Relaxed structures: SrMg2AuGa

In SrMg2AuGa, every Au atom was replaced by Cu, Zn or Pt. Each began in the structure of SrMg2AuGa, and the atoms and the lattice relaxed within its symmetry.

SrMg2AuGa (I4mm), relaxed in SOGGA11 (VASP):
{"group": "I4mm", "cell": {"a": 4.68, "c": 11.675}, "sites": [["Au", "2a", 0, 0, 0.3835], ["Ga", "2a", 0, 0, 0.6065], ["Mg", "4b", 0, 0.5, 0.2537], ["Sr", "2a", 0, 0, 0.0025]]}

SrMg2AuGa (I4mm), relaxed in MS2 (GPAW):
{"group": "I4mm", "cell": {"a": 4.465, "c": 11.963}, "sites": [["Au", "2a", 0, 0, 0.3895], ["Ga", "2a", 0, 0, 0.6051], ["Mg", "4b", 0, 0.5, 0.2522], ["Sr", "2a", 0, 0, 0.0008]]}

SrMg2AuGa (I4mm), relaxed in LDA (SIESTA):
{"group": "I4mm", "cell": {"a": 4.367, "c": 11.857}, "sites": [["Au", "2a", 0, 0, 0.3899], ["Ga", "2a", 0, 0, 0.606], ["Mg", "4b", 0, 0.5, 0.2517], ["Sr", "2a", 0, 0, 0.0007]]}

SrMg2CuGa (I4mm), relaxed in PBEsol (our DFT code):
{"group": "I4mm", "cell": {"a": 4.408, "c": 11.63}, "sites": [["Cu", "2a", 0, 0, 0.3918], ["Ga", "2a", 0, 0, 0.5999], ["Mg", "4b", 0, 0.5, 0.2539], ["Sr", "2a", 0, 0, 0.0003]]}

SrMg2CuGa (I4mm), relaxed in SOGGA11 (VASP):
{"group": "I4mm", "cell": {"a": 4.682, "c": 11.583}, "sites": [["Cu", "2a", 0, 0, 0.3878], ["Ga", "2a", 0, 0, 0.6052], ["Mg", "4b", 0, 0.5, 0.2518], ["Sr", "2a", 0, 0, 0.0034]]}

SrMg2CuGa (I4mm), relaxed in MS2 (GPAW):
{"group": "I4mm", "cell": {"a": 4.444, "c": 11.668}, "sites": [["Cu", "2a", 0, 0, 0.3912], ["Ga", "2a", 0, 0, 0.5997], ["Mg", "4b", 0, 0.5, 0.2542], ["Sr", "2a", 0, 0, 0.0006]]}

SrMg2CuGa (I4mm), relaxed in LDA (SIESTA):
{"group": "I4mm", "cell": {"a": 4.354, "c": 11.435}, "sites": [["Cu", "2a", 0, 0, 0.3902], ["Ga", "2a", 0, 0, 0.5999], ["Mg", "4b", 0, 0.5, 0.2544], ["Sr", "2a", 0, 0, 0.001]]}

SrMg2ZnGa (I4mm), relaxed in PBEsol (our DFT code):
{"group": "I4mm", "cell": {"a": 4.464, "c": 11.807}, "sites": [["Ga", "2a", 0, 0, 0.6053], ["Mg", "4b", 0, 0.5, 0.2493], ["Sr", "2a", 0, 0, 0.0018], ["Zn", "2a", 0, 0, 0.3943]]}

SrMg2ZnGa (I4mm), relaxed in SOGGA11 (VASP):
{"group": "I4mm", "cell": {"a": 4.711, "c": 11.958}, "sites": [["Ga", "2a", 0, 0, 0.6117], ["Mg", "4b", 0, 0.5, 0.247], ["Sr", "2a", 0, 0, 0.0018], ["Zn", "2a", 0, 0, 0.3924]]}

SrMg2ZnGa (I4mm), relaxed in MS2 (GPAW):
{"group": "I4mm", "cell": {"a": 4.507, "c": 11.795}, "sites": [["Ga", "2a", 0, 0, 0.6056], ["Mg", "4b", 0, 0.5, 0.2495], ["Sr", "2a", 0, 0, 0.0018], ["Zn", "2a", 0, 0, 0.3934]]}

SrMg2ZnGa (I4mm), relaxed in LDA (SIESTA):
{"group": "I4mm", "cell": {"a": 4.354, "c": 11.886}, "sites": [["Ga", "2a", 0, 0, 0.6041], ["Mg", "4b", 0, 0.5, 0.2503], ["Sr", "2a", 0, 0, 0.0012], ["Zn", "2a", 0, 0, 0.3939]]}

SrMg2PtGa (I4mm), relaxed in SOGGA11 (VASP):
{"group": "I4mm", "cell": {"a": 4.58, "c": 11.708}, "sites": [["Ga", "2a", 0, 0, 0.5978], ["Mg", "4b", 0, 0.5, 0.2604], ["Pt", "2a", 0, 0, 0.3833], ["Sr", "2a", 0, 0, 0.9981]]}

SrMg2PtGa (I4mm), relaxed in MS2 (GPAW):
{"group": "I4mm", "cell": {"a": 4.412, "c": 11.8}, "sites": [["Ga", "2a", 0, 0, 0.5997], ["Mg", "4b", 0, 0.5, 0.2572], ["Pt", "2a", 0, 0, 0.3895], ["Sr", "2a", 0, 0, 0.9963]]}

SrMg2PtGa (I4mm), relaxed in LDA (SIESTA):
{"group": "I4mm", "cell": {"a": 4.317, "c": 11.706}, "sites": [["Ga", "2a", 0, 0, 0.6012], ["Mg", "4b", 0, 0.5, 0.2564], ["Pt", "2a", 0, 0, 0.3901], ["Sr", "2a", 0, 0, 0.9957]]}

SrMg2CuGa (I4mm), held on the lattice of SrMg2AuGa, relaxed in r2SCAN (our DFT code):
{"group": "I4mm", "cell": {"a": 4.498, "c": 11.811}, "sites": [["Cu", "2a", 0, 0, 0.3924], ["Ga", "2a", 0, 0, 0.6009], ["Mg", "4b", 0, 0.5, 0.2529], ["Sr", "2a", 0, 0, 0.0007]]}

SrMg2CuGa (I4mm), held on the lattice of SrMg2AuGa, relaxed in PBEsol (our DFT code):
{"group": "I4mm", "cell": {"a": 4.432, "c": 11.926}, "sites": [["Cu", "2a", 0, 0, 0.3932], ["Ga", "2a", 0, 0, 0.5993], ["Mg", "4b", 0, 0.5, 0.254], ["Sr", "2a", 0, 0, 0.9995]]}

SrMg2CuGa (I4mm), held on the lattice of SrMg2AuGa, relaxed in SOGGA11 (VASP):
{"group": "I4mm", "cell": {"a": 4.68, "c": 11.675}, "sites": [["Cu", "2a", 0, 0, 0.3882], ["Ga", "2a", 0, 0, 0.6052], ["Mg", "4b", 0, 0.5, 0.2517], ["Sr", "2a", 0, 0, 0.0031]]}

SrMg2CuGa (I4mm), held on the lattice of SrMg2AuGa, relaxed in MS2 (GPAW):
{"group": "I4mm", "cell": {"a": 4.465, "c": 11.964}, "sites": [["Cu", "2a", 0, 0, 0.3926], ["Ga", "2a", 0, 0, 0.599], ["Mg", "4b", 0, 0.5, 0.2543], ["Sr", "2a", 0, 0, 0.9997]]}

SrMg2CuGa (I4mm), held on the lattice of SrMg2AuGa, relaxed in LDA (SIESTA):
{"group": "I4mm", "cell": {"a": 4.366, "c": 11.86}, "sites": [["Cu", "2a", 0, 0, 0.3923], ["Ga", "2a", 0, 0, 0.5994], ["Mg", "4b", 0, 0.5, 0.2545], ["Sr", "2a", 0, 0, 0.9992]]}
